Relaxed structures: HgZnS2

Films of HgZnS2 with (11-20) faces were cut to different thicknesses. Each has the bulk's composition, and bare surfaces. Indices refer to the conventional cell of the ordered crystal (R3m). The in-plane lattice was held at the bulk's, and all atoms relaxed.

The (11-20) surface of HgZnS2 (R3m), 4.0 Å film, relaxed in HSE06 (VASP):
8
Lattice="6.9893 -0.009 0 -2.2792 6.5401 0 0 0 14.9781" pbc="T T F"
S 5.545 0.872 6.221
S 1.133 4.25 6.475
Zn 1.413 6.429 7.123
Hg -0.988 3.148 7.15
Hg -2.128 6.418 7.828
Zn 2.553 3.159 7.855
S 2.273 0.98 8.503
S 4.405 4.142 8.757

The (11-20) surface of HgZnS2 (R3m), 5.9 Å film, relaxed in HSE06 (VASP):
12
Lattice="6.9893 -0.009 0 -2.2792 6.5401 0 0 0 16.9561" pbc="T T F"
S 5.632 0.734 6.247
S 1.283 4.237 6.48
Hg -0.849 3.085 6.724
Zn 1.339 6.473 6.94
Hg 6.736 0.038 8.478
S 2.24 0.98 8.478
Zn 2.271 3.418 8.478
S 4.52 4.056 8.478
Zn 1.339 6.473 10.017
Hg -0.849 3.085 10.232
S 1.283 4.237 10.476
S 5.632 0.734 10.709

The (11-20) surface of HgZnS2 (R3m), 7.9 Å film, relaxed in HSE06 (VASP):
16
Lattice="6.9893 -0.009 0 -2.2792 6.5401 0 0 0 18.9342" pbc="T T F"
S 5.611 0.787 6.128
S 1.254 4.203 6.503
Hg -0.915 3.098 6.893
Zn 1.435 6.426 7.021
Hg 6.958 -0.008 8.09
Zn 2.293 3.342 8.389
S 2.326 0.933 8.521
S 4.511 4.069 8.597
S 5.651 0.799 10.337
S 1.187 4.203 10.414
Zn 3.433 0.072 10.545
Hg 5.819 3.262 10.844
Zn 2.575 3.156 11.913
Hg -2.055 6.368 12.041
S 2.394 0.933 12.431
S 4.471 4.057 12.806
